Relaxed structures: Ru5Ir

In Ru5Ir, every Ir atom was replaced by Co, Rh or Pt. Each began in the structure of Ru5Ir, and the atoms and the lattice relaxed within its symmetry.

Ru5Co (P-6m2), spin-polarized, relaxed in PBEsol (VASP):
{"group": "P-6m2", "cell": {"a": 2.672, "c": 12.492}, "sites": [["Co", "1b", 0, 0, 0.5], ["Ru", "1c", "1/3", "2/3", 0], ["Ru", "2g", 0, 0, 0.1711], ["Ru", "2h", "1/3", "2/3", 0.3396]]}

Ru5Rh (P-6m2), relaxed in PBEsol (VASP):
{"group": "P-6m2", "cell": {"a": 2.692, "c": 12.761}, "sites": [["Rh", "1b", 0, 0, 0.5], ["Ru", "1c", "1/3", "2/3", 0], ["Ru", "2g", 0, 0, 0.1668], ["Ru", "2h", "1/3", "2/3", 0.3305]]}

Ru5Rh (P-6m2), relaxed in PBE (CP2K):
{"group": "P-6m2", "cell": {"a": 2.726, "c": 12.926}, "sites": [["Rh", "1b", 0, 0, 0.5], ["Ru", "1c", "1/3", "2/3", 0], ["Ru", "2g", 0, 0, 0.1666], ["Ru", "2h", "1/3", "2/3", 0.3299]]}

Ru5Pt (P-6m2), relaxed in PBEsol (VASP):
{"group": "P-6m2", "cell": {"a": 2.702, "c": 12.919}, "sites": [["Pt", "1b", 0, 0, 0.5], ["Ru", "1c", "1/3", "2/3", 0], ["Ru", "2g", 0, 0, 0.1649], ["Ru", "2h", "1/3", "2/3", 0.3246]]}

Ru5Co (P-6m2), held on the lattice of Ru5Ir, spin-polarized, relaxed in PBEsol (VASP):
{"group": "P-6m2", "cell": {"a": 2.697, "c": 12.802}, "sites": [["Co", "1b", 0, 0, 0.5], ["Ru", "1c", "1/3", "2/3", 0], ["Ru", "2g", 0, 0, 0.1706], ["Ru", "2h", "1/3", "2/3", 0.3377]]}
